Cubic PtCu2Al from first principles

The starting structure is a calculated one from the Alexandria database (agm003168686).

How was it computed?
r2SCAN: meta-GGA DFT (our DFT code), gave the structure
HSE06: hybrid DFT (our DFT code), relaxed for itself
RPA@r2SCAN: random-phase approximation (VASP), at the r2SCAN geometry
SevenNet-0: machine-learned potential, relaxed for itself

Computing times, on virtual CPUs of a shared AMD EPYC server
Method | k-points | One run
r2SCAN (our DFT code) | 11×11×11 | 25 s on 1 CPU
r2SCAN (VASP) | 11×11×11 | not given
r2SCAN+rVV10 (our DFT code) | 11×11×11 | 17 s on 1 CPU
HSE06 (our DFT code) | 9×9×9 | 23 s on 4 CPUs
HSE12s (our DFT code) | 9×9×9 | 34 s on 4 CPUs
RPA@r2SCAN (VASP) | n/a | not given
SevenNet-0 | n/a | under 1 s on 1 CPU
One run is the wall time to compute the 4-atom cell from scratch, at fixed geometry with those k-points, plus any analysis of its bands, orbitals and charges, which differs between methods. The RPA's time for a cell covers about twenty starts of its program, on the primitive cell and several k-meshes, which count as one run.

The RPA's numerical error is about 5 meV per atom in a crystal with a clear gap and 15 in one without, or at times three times that, so it doesn't resolve smaller differences. The Fermi velocity is from interpolated bands, which at times puts it 10 to 20% too low. HSE06 tends to make a metal's bands too wide and its moments too large, so a GGA is often nearer to measurement. The density of states is a broadened average over interpolated bands, and can be 20% or more from the value at the Fermi level itself.

Where are the atoms?
The crystal is cubic (F-43m). Its primitive cell in extended XYZ format, in Å:
4
Lattice="0 2.9686 2.9686 2.9686 0 2.9686 2.9686 2.9686 0" pbc="T T T"
Al 1.484 1.484 1.484
Cu 0 0 0
Cu 4.453 4.453 4.453
Pt 2.969 2.969 2.969

What does the calculation predict?
Property | Method and value
Formation energy (eV/atom) | r2SCAN gives −0.486, HSE06 gives −0.549, RPA@r2SCAN gives −0.466, SevenNet-0 gives −0.480
Volume per atom (Å³) | r2SCAN gives 13.08, HSE06 gives 13.25, SevenNet-0 gives 13.31
Bulk modulus (GPa) | HSE06 gives 166
Density of states at E_F (states/eV per atom) | r2SCAN gives 0.30, HSE06 gives 0.26
Highest phonon at Γ (cm⁻¹) | r2SCAN gives 287, HSE06 gives 278, SevenNet-0 gives 234
Mean Fermi velocity (10⁵ m/s) | r2SCAN gives 10.6, HSE06 gives 12.5

It has no band gap in r2SCAN. It has none in HSE06 or HSE12s either.

What is known of its stability?
At 0 K, r2SCAN finds no imaginary vibration at the zone centre, though PBEsol in our DFT code finds almost no stiffness against one strain.